Relaxed structures: Ti2CuPd5

Biaxial strain was applied to Ti2CuPd5 in the (001) plane. Positive strain is tensile. The atoms and the rest of the lattice relaxed, so that the only stress is the imposed one.

Ti2CuPd5 (I4/mmm), spin-polarized, relaxed in HSEsol:
{"group": "I4/mmm", "cell": {"a": 5.519, "c": 7.44}, "sites": [["Cu", "2a", 0, 0, 0], ["Pd", "2b", 0, 0, 0.5], ["Pd", "8f", 0.25, 0.25, 0.25], ["Ti", "4c", 0, 0.5, 0]]}

Ti2CuPd5 (I4/mmm), -1.2% biaxial strain in the (001) plane, spin-polarized, relaxed in r2SCAN:
{"group": "I4/mmm", "cell": {"a": 5.481, "c": 7.644}, "sites": [["Cu", "2b", 0, 0, 0.5], ["Pd", "2a", 0, 0, 0], ["Pd", "8f", 0.25, 0.25, 0.25], ["Ti", "4c", 0, 0.5, 0]]}

Ti2CuPd5 (I4/mmm), -1.2% biaxial strain in the (001) plane, spin-polarized, relaxed in PBEsol:
{"group": "I4/mmm", "cell": {"a": 5.436, "c": 7.604}, "sites": [["Cu", "2b", 0, 0, 0.5], ["Pd", "2a", 0, 0, 0], ["Pd", "8f", 0.25, 0.25, 0.25], ["Ti", "4c", 0, 0.5, 0]]}

Ti2CuPd5 (I4/mmm), -1.2% biaxial strain in the (001) plane, spin-polarized, relaxed in HSEsol:
{"group": "I4/mmm", "cell": {"a": 5.453, "c": 7.536}, "sites": [["Cu", "2b", 0, 0, 0.5], ["Pd", "2a", 0, 0, 0], ["Pd", "8f", 0.25, 0.25, 0.25], ["Ti", "4c", 0, 0.5, 0]]}

Ti2CuPd5 (I4/mmm), -2.4% biaxial strain in the (001) plane, spin-polarized, relaxed in r2SCAN:
{"group": "I4/mmm", "cell": {"a": 5.414, "c": 7.745}, "sites": [["Cu", "2b", 0, 0, 0.5], ["Pd", "2a", 0, 0, 0], ["Pd", "8f", 0.25, 0.25, 0.25], ["Ti", "4c", 0, 0.5, 0]]}

Ti2CuPd5 (I4/mmm), -2.4% biaxial strain in the (001) plane, spin-polarized, relaxed in PBEsol:
{"group": "I4/mmm", "cell": {"a": 5.37, "c": 7.704}, "sites": [["Cu", "2b", 0, 0, 0.5], ["Pd", "2a", 0, 0, 0], ["Pd", "8f", 0.25, 0.25, 0.25], ["Ti", "4c", 0, 0.5, 0]]}

Ti2CuPd5 (I4/mmm), -2.4% biaxial strain in the (001) plane, spin-polarized, relaxed in HSEsol:
{"group": "I4/mmm", "cell": {"a": 5.387, "c": 7.627}, "sites": [["Cu", "2b", 0, 0, 0.5], ["Pd", "2a", 0, 0, 0], ["Pd", "8f", 0.25, 0.25, 0.25], ["Ti", "4c", 0, 0.5, 0]]}

Ti2CuPd5 (I4/mmm), -3.6% biaxial strain in the (001) plane, spin-polarized, relaxed in r2SCAN:
{"group": "I4/mmm", "cell": {"a": 5.348, "c": 7.844}, "sites": [["Cu", "2b", 0, 0, 0.5], ["Pd", "2a", 0, 0, 0], ["Pd", "8f", 0.25, 0.25, 0.25], ["Ti", "4c", 0, 0.5, 0]]}

Ti2CuPd5 (I4/mmm), -3.6% biaxial strain in the (001) plane, spin-polarized, relaxed in PBEsol:
{"group": "I4/mmm", "cell": {"a": 5.304, "c": 7.803}, "sites": [["Cu", "2b", 0, 0, 0.5], ["Pd", "2a", 0, 0, 0], ["Pd", "8f", 0.25, 0.25, 0.25], ["Ti", "4c", 0, 0.5, 0]]}

Ti2CuPd5 (I4/mmm), -3.6% biaxial strain in the (001) plane, spin-polarized, relaxed in HSEsol:
{"group": "I4/mmm", "cell": {"a": 5.321, "c": 7.718}, "sites": [["Cu", "2b", 0, 0, 0.5], ["Pd", "2a", 0, 0, 0], ["Pd", "8f", 0.25, 0.25, 0.25], ["Ti", "4c", 0, 0.5, 0]]}

Ti2CuPd5 (I4/mmm), -3.6% biaxial strain in the (001) plane, spin-polarized, relaxed in HSE06:
{"group": "I4/mmm", "cell": {"a": 5.393, "c": 7.769}, "sites": [["Cu", "2b", 0, 0, 0.5], ["Pd", "2a", 0, 0, 0], ["Pd", "8f", 0.25, 0.25, 0.25], ["Ti", "4c", 0, 0.5, 0]]}

Ti2CuPd5 (I4/mmm), -3.6% biaxial strain in the (001) plane, other dimensions held, spin-polarized, relaxed in r2SCAN:
{"group": "I4/mmm", "cell": {"a": 5.348, "c": 7.542}, "sites": [["Cu", "2a", 0, 0, 0], ["Pd", "2b", 0, 0, 0.5], ["Pd", "8f", 0.25, 0.25, 0.25], ["Ti", "4c", 0, 0.5, 0]]}

Ti2CuPd5 (I4/mmm), -3.6% biaxial strain in the (001) plane, other dimensions held, spin-polarized, relaxed in PBEsol:
{"group": "I4/mmm", "cell": {"a": 5.304, "c": 7.503}, "sites": [["Cu", "2b", 0, 0, 0.5], ["Pd", "2a", 0, 0, 0], ["Pd", "8f", 0.25, 0.25, 0.25], ["Ti", "4c", 0, 0.5, 0]]}

Ti2CuPd5 (I4/mmm), -3.6% biaxial strain in the (001) plane, other dimensions held, spin-polarized, relaxed in HSEsol:
{"group": "I4/mmm", "cell": {"a": 5.321, "c": 7.44}, "sites": [["Cu", "2b", 0, 0, 0.5], ["Pd", "2a", 0, 0, 0], ["Pd", "8f", 0.25, 0.25, 0.25], ["Ti", "4c", 0, 0.5, 0]]}
